Relaxed structures: NaCuSe

In NaCuSe, every Na atom was replaced by Li, Rb or Ag. Each began in the structure of NaCuSe, and the atoms and the lattice relaxed within its symmetry.

NaCuSe (P63/mmc), relaxed in vdW-DF3-opt2 (Quantum ESPRESSO):
{"group": "P6_3/mmc", "cell": {"a": 4.11, "c": 8.138}, "sites": [["Cu", "2c", "1/3", "2/3", 0.25], ["Na", "2a", 0, 0, 0], ["Se", "2d", "1/3", "2/3", 0.75]]}

NaCuSe (P63/mmc), relaxed in PBE0-1/3 (VASP):
{"group": "P6_3/mmc", "cell": {"a": 4.134, "c": 8.154}, "sites": [["Cu", "2c", "1/3", "2/3", 0.25], ["Na", "2a", 0, 0, 0], ["Se", "2d", "1/3", "2/3", 0.75]]}

LiCuSe (P63/mmc), unstable to distortion according to a learned potential, relaxed in LDA (GPAW):
{"group": "P6_3/mmc", "cell": {"a": 4.002, "c": 6.789}, "sites": [["Cu", "2c", "1/3", "2/3", 0.25], ["Li", "2a", 0, 0, 0], ["Se", "2d", "1/3", "2/3", 0.75]]}

LiCuSe (P63/mmc), unstable to distortion according to a learned potential, relaxed in vdW-DF3-opt2 (Quantum ESPRESSO):
{"group": "P6_3/mmc", "cell": {"a": 4.07, "c": 6.93}, "sites": [["Cu", "2c", "1/3", "2/3", 0.25], ["Li", "2a", 0, 0, 0], ["Se", "2d", "1/3", "2/3", 0.75]]}

LiCuSe (P63/mmc), unstable to distortion according to a learned potential, relaxed in r2SCAN (GPAW):
{"group": "P6_3/mmc", "cell": {"a": 4.07, "c": 7.106}, "sites": [["Cu", "2c", "1/3", "2/3", 0.25], ["Li", "2a", 0, 0, 0], ["Se", "2d", "1/3", "2/3", 0.75]]}

LiCuSe (P63/mmc), unstable to distortion according to a learned potential, relaxed in PBE0-1/3 (VASP):
{"group": "P6_3/mmc", "cell": {"a": 4.094, "c": 7.028}, "sites": [["Cu", "2c", "1/3", "2/3", 0.25], ["Li", "2a", 0, 0, 0], ["Se", "2d", "1/3", "2/3", 0.75]]}

RbCuSe (P63/mmc), relaxed in PBEsol (VASP):
{"group": "P6_3/mmc", "cell": {"a": 4.146, "c": 10.248}, "sites": [["Cu", "2c", "1/3", "2/3", 0.25], ["Rb", "2a", 0, 0, 0], ["Se", "2d", "1/3", "2/3", 0.75]]}

RbCuSe (P63/mmc), relaxed in LDA (GPAW):
{"group": "P6_3/mmc", "cell": {"a": 4.093, "c": 10.022}, "sites": [["Cu", "2c", "1/3", "2/3", 0.25], ["Rb", "2a", 0, 0, 0], ["Se", "2d", "1/3", "2/3", 0.75]]}

AgCuSe (P63/mmc), unstable to distortion according to a learned potential, relaxed in PBEsol (VASP):
{"group": "P6_3/mmc", "cell": {"a": 4.124, "c": 6.944}, "sites": [["Ag", "2a", 0, 0, 0], ["Cu", "2c", "1/3", "2/3", 0.25], ["Se", "2d", "1/3", "2/3", 0.75]]}

AgCuSe (P63/mmc), held on the lattice of NaCuSe, relaxed in PBEsol (VASP):
{"group": "P6_3/mmc", "cell": {"a": 4.076, "c": 8.253}, "sites": [["Ag", "2a", 0, 0, 0], ["Cu", "2c", "1/3", "2/3", 0.25], ["Se", "2d", "1/3", "2/3", 0.75]]}

AgCuSe (P63/mmc), held on the lattice of NaCuSe, relaxed in LDA (GPAW):
{"group": "P6_3/mmc", "cell": {"a": 4.029, "c": 8.013}, "sites": [["Ag", "2a", 0, 0, 0], ["Cu", "2c", "1/3", "2/3", 0.25], ["Se", "2d", "1/3", "2/3", 0.75]]}
